Crystal record: Sc4TaCd5 (P4/mmm)

Sc4TaCd5 was derived from Sc4ZrZn5 (P4/mmm) by replacing Zn by Cd, then replacing Zr by Ta.

Method
r2SCAN: meta-GGA DFT (our DFT code), gave the structure
HSE06: hybrid DFT (our DFT code), relaxed for itself
PBEsol: plane-wave DFT (our DFT code), relaxed for itself

Computing times, on virtual CPUs of a shared AMD EPYC server
Method | k-points | One run
r2SCAN (our DFT code) | 9×9×2 | 68 s on 1 CPU
PBEsol (our DFT code) | 9×9×2 | 37 s on 1 CPU
r2SCAN (our DFT code, second run) | 9×9×2 | 47 s on 1 CPU
TM (VASP) | 9×9×2 | not given
M06-SX (VASP) | 10×10×2 | not given
HSE06 (our DFT code) | 9×9×2 | 61 s on 8 CPUs
One run is the wall time to compute the 10-atom cell from scratch, at fixed geometry with those k-points, plus any analysis of its bands, orbitals and charges, which differs between methods. M06-SX (VASP) takes its exact exchange from every second k-point along each axis.

A machine-learned potential finds that this structure, once disturbed, distorts and gains at least 28 meV per atom. HSE06 tends to make a metal's bands too wide and its moments too large, so a GGA is often nearer to measurement. The density of states is a broadened average over interpolated bands, and can be 20% or more from the value at the Fermi level itself.

Structure
data_Sc4TaCd5
_symmetry_space_group_name_H-M 'P4/mmm'
_symmetry_Int_Tables_number 123
_cell_length_a 3.497
_cell_length_b 3.497
_cell_length_c 17.21
_cell_angle_alpha 90
_cell_angle_beta 90
_cell_angle_gamma 90
loop_
_atom_site_label
_atom_site_fract_x
_atom_site_fract_y
_atom_site_fract_z
Sc1 0 0 0.1904
Sc2 0 0 0.3966
Cd1 0.5 0.5 0.5
Cd2 0.5 0.5 0.0938
Cd3 0.5 0.5 0.2927
Ta1 0 0 0

Properties
Formation energy (eV/atom): r2SCAN gives −0.140, HSE06 gives −0.128, PBEsol gives −0.136
Volume per atom (Å³): r2SCAN gives 21.04, HSE06 gives 21.21, PBEsol gives 20.44
Bulk modulus (GPa): r2SCAN gives 82, HSE06 gives 78, PBEsol gives 85
Density of states at E_F (states/eV per atom): r2SCAN gives 0.80, HSE06 gives 0.55, PBEsol gives 0.95
Shear modulus (GPa): r2SCAN gives 31, PBEsol gives 29

It has no band gap in r2SCAN, and the states at the Fermi level are mainly Sc d. It has none in M06-SX or HSE06 either.

Stability
At 0 K, PBEsol finds no imaginary vibration at the zone centre, though the machine-learned potential MACE-MPA-0 finds almost no stiffness against one strain.